Relaxed structures: InGaPAs

Films of InGaPAs with (11-20) faces were cut to different thicknesses. Each has the bulk's composition, and bare surfaces. Indices refer to the conventional cell of the ordered crystal (R3m). The in-plane lattice was held at the bulk's, and all atoms relaxed.

The (11-20) surface of InGaPAs (R3m), 4.1 Å film, relaxed in PBE (VASP):
8
Lattice="7.2085 0 0 -2.3679 6.7528 0 0 0 15.0657" pbc="T T F"
As 5.74 0.898 6.082
P 1.129 4.419 6.482
Ga 1.414 6.655 7.208
In -0.997 3.222 7.253
In -2.181 6.599 7.813
Ga 2.598 3.278 7.857
P 2.313 1.043 8.584
As 4.557 4.274 8.984

The (11-20) surface of InGaPAs (R3m), 6.2 Å film, relaxed in PBE (VASP):
12
Lattice="7.2085 0 0 -2.3679 6.7528 0 0 0 17.1315" pbc="T T F"
As 5.92 0.726 6.122
P 1.325 4.311 6.436
In -0.984 3.264 6.759
Ga 1.396 6.625 6.97
In 7.033 0.171 8.566
P 2.328 1.016 8.566
Ga 2.186 3.516 8.566
As 4.577 4.276 8.566
Ga 1.396 6.625 10.162
In -0.984 3.264 10.373
P 1.325 4.311 10.695
As 5.92 0.726 11.009

The (11-20) surface of InGaPAs (R3m), 8.3 Å film, relaxed in PBE (VASP):
16
Lattice="7.2085 0 0 -2.3679 6.7528 0 0 0 19.1972" pbc="T T F"
As 5.891 0.742 6.01
P 1.325 4.304 6.526
In -0.961 3.202 6.899
Ga 1.464 6.619 7.068
In 7.152 0.096 8.298
P 2.379 0.976 8.595
Ga 2.266 3.452 8.554
As 4.636 4.244 8.677
As 5.82 0.868 10.52
Ga 3.45 0.076 10.644
P 1.195 4.353 10.602
In 5.968 3.472 10.899
Ga 2.648 3.243 12.129
In -2.145 6.578 12.298
P 2.509 0.927 12.671
As 4.707 4.119 13.187
